Relaxed structures: TiO2

A uniaxial stress strained TiO2 along [010]. Positive strain is tensile. The atoms and the rest of the lattice relaxed, so that the only stress is the imposed one.

TiO2 (C2/m), relaxed in TM (VASP):
{"group": "C2/m", "cell": {"a": 12.261, "b": 3.767, "c": 6.574, "beta": 106.81}, "sites": [["O", "4i", 0.0588, 0, 0.87], ["O", "4i", 0.1352, 0, 0.5034], ["O", "4i", 0.1372, 0.5, 0.2018], ["O", "4i", 0.2365, 0.5, 0.8496], ["Ti", "4i", 0.1006, 0, 0.2076], ["Ti", "4i", 0.1961, 0, 0.7849]]}

TiO2 (C2/m), -0.5% uniaxial strain along [010], relaxed in r2SCAN (our DFT code):
{"group": "C2/m", "cell": {"a": 12.214, "b": 3.715, "c": 6.569, "beta": 107.07}, "sites": [["O", "4i", 0.0582, 0, 0.8706], ["O", "4i", 0.1324, 0, 0.5036], ["O", "4i", 0.1391, 0.5, 0.2064], ["O", "4i", 0.236, 0.5, 0.8473], ["Ti", "4i", 0.1004, 0, 0.2099], ["Ti", "4i", 0.1938, 0, 0.7824]]}

TiO2 (C2/m), -0.5% uniaxial strain along [010], relaxed in PBEsol (our DFT code):
{"group": "C2/m", "cell": {"a": 12.186, "b": 3.711, "c": 6.541, "beta": 107.02}, "sites": [["O", "4i", 0.0581, 0, 0.87], ["O", "4i", 0.133, 0, 0.5034], ["O", "4i", 0.1389, 0.5, 0.2057], ["O", "4i", 0.2362, 0.5, 0.8485], ["Ti", "4i", 0.1008, 0, 0.2087], ["Ti", "4i", 0.1943, 0, 0.7833]]}

TiO2 (C2/m), -0.5% uniaxial strain along [010], relaxed in TM (VASP):
{"group": "C2/m", "cell": {"a": 12.288, "b": 3.748, "c": 6.583, "beta": 106.87}, "sites": [["O", "4i", 0.0586, 0, 0.8701], ["O", "4i", 0.1345, 0, 0.5034], ["O", "4i", 0.1378, 0.5, 0.2024], ["O", "4i", 0.2366, 0.5, 0.85], ["Ti", "4i", 0.1005, 0, 0.2078], ["Ti", "4i", 0.1954, 0, 0.7846]]}

TiO2 (C2/m), +0.5% uniaxial strain along [010], relaxed in r2SCAN (our DFT code):
{"group": "C2/m", "cell": {"a": 12.163, "b": 3.752, "c": 6.552, "beta": 106.95}, "sites": [["O", "4i", 0.0585, 0, 0.8705], ["O", "4i", 0.1335, 0, 0.5037], ["O", "4i", 0.138, 0.5, 0.2054], ["O", "4i", 0.236, 0.5, 0.8467], ["Ti", "4i", 0.1008, 0, 0.2094], ["Ti", "4i", 0.1952, 0, 0.783]]}

TiO2 (C2/m), +0.5% uniaxial strain along [010], relaxed in PBEsol (our DFT code):
{"group": "C2/m", "cell": {"a": 12.134, "b": 3.749, "c": 6.525, "beta": 106.91}, "sites": [["O", "4i", 0.0584, 0, 0.8699], ["O", "4i", 0.1343, 0, 0.5035], ["O", "4i", 0.1377, 0.5, 0.2048], ["O", "4i", 0.2361, 0.5, 0.8479], ["Ti", "4i", 0.1011, 0, 0.2083], ["Ti", "4i", 0.1958, 0, 0.784]]}

TiO2 (C2/m), +0.5% uniaxial strain along [010], relaxed in TM (VASP):
{"group": "C2/m", "cell": {"a": 12.236, "b": 3.785, "c": 6.567, "beta": 106.79}, "sites": [["O", "4i", 0.0589, 0, 0.87], ["O", "4i", 0.1357, 0, 0.5035], ["O", "4i", 0.1367, 0.5, 0.2016], ["O", "4i", 0.2364, 0.5, 0.8492], ["Ti", "4i", 0.1008, 0, 0.2074], ["Ti", "4i", 0.1967, 0, 0.7853]]}

TiO2 (C2/m), +1% uniaxial strain along [010], relaxed in r2SCAN (our DFT code):
{"group": "C2/m", "cell": {"a": 12.139, "b": 3.771, "c": 6.544, "beta": 106.89}, "sites": [["O", "4i", 0.0586, 0, 0.8704], ["O", "4i", 0.1342, 0, 0.5038], ["O", "4i", 0.1374, 0.5, 0.2049], ["O", "4i", 0.236, 0.5, 0.8464], ["Ti", "4i", 0.1009, 0, 0.2092], ["Ti", "4i", 0.1959, 0, 0.7834]]}

TiO2 (C2/m), +1% uniaxial strain along [010], relaxed in PBEsol (our DFT code):
{"group": "C2/m", "cell": {"a": 12.111, "b": 3.767, "c": 6.516, "beta": 106.85}, "sites": [["O", "4i", 0.0586, 0, 0.8697], ["O", "4i", 0.135, 0, 0.5036], ["O", "4i", 0.1371, 0.5, 0.2042], ["O", "4i", 0.2361, 0.5, 0.8476], ["Ti", "4i", 0.1012, 0, 0.2081], ["Ti", "4i", 0.1965, 0, 0.7844]]}

TiO2 (C2/m), +1% uniaxial strain along [010], relaxed in TM (VASP):
{"group": "C2/m", "cell": {"a": 12.209, "b": 3.804, "c": 6.56, "beta": 106.73}, "sites": [["O", "4i", 0.059, 0, 0.8698], ["O", "4i", 0.1361, 0.5, 0.201], ["O", "4i", 0.1363, 0, 0.5035], ["O", "4i", 0.2363, 0.5, 0.8488], ["Ti", "4i", 0.101, 0, 0.2073], ["Ti", "4i", 0.1973, 0, 0.7856]]}

TiO2 (C2/m), +1% uniaxial strain along [010], other dimensions held, relaxed in r2SCAN (our DFT code):
{"group": "C2/m", "cell": {"a": 12.188, "b": 3.771, "c": 6.561, "beta": 107.0}, "sites": [["O", "4i", 0.0584, 0, 0.8701], ["O", "4i", 0.1343, 0, 0.5037], ["O", "4i", 0.1379, 0.5, 0.2049], ["O", "4i", 0.2361, 0.5, 0.8465], ["Ti", "4i", 0.1009, 0, 0.2092], ["Ti", "4i", 0.1956, 0, 0.7832]]}

TiO2 (C2/m), +1% uniaxial strain along [010], other dimensions held, relaxed in PBEsol (our DFT code):
{"group": "C2/m", "cell": {"a": 12.16, "b": 3.767, "c": 6.533, "beta": 106.96}, "sites": [["O", "4i", 0.0583, 0, 0.8694], ["O", "4i", 0.1351, 0, 0.5036], ["O", "4i", 0.1376, 0.5, 0.2042], ["O", "4i", 0.2363, 0.5, 0.8477], ["Ti", "4i", 0.1012, 0, 0.2081], ["Ti", "4i", 0.1962, 0, 0.7842]]}

TiO2 (C2/m), +1% uniaxial strain along [010], other dimensions held, relaxed in TM (VASP):
{"group": "C2/m", "cell": {"a": 12.262, "b": 3.804, "c": 6.574, "beta": 106.83}, "sites": [["O", "4i", 0.0588, 0, 0.8695], ["O", "4i", 0.1365, 0, 0.5034], ["O", "4i", 0.1366, 0.5, 0.201], ["O", "4i", 0.2365, 0.5, 0.8491], ["Ti", "4i", 0.1009, 0, 0.2071], ["Ti", "4i", 0.1971, 0, 0.7855]]}
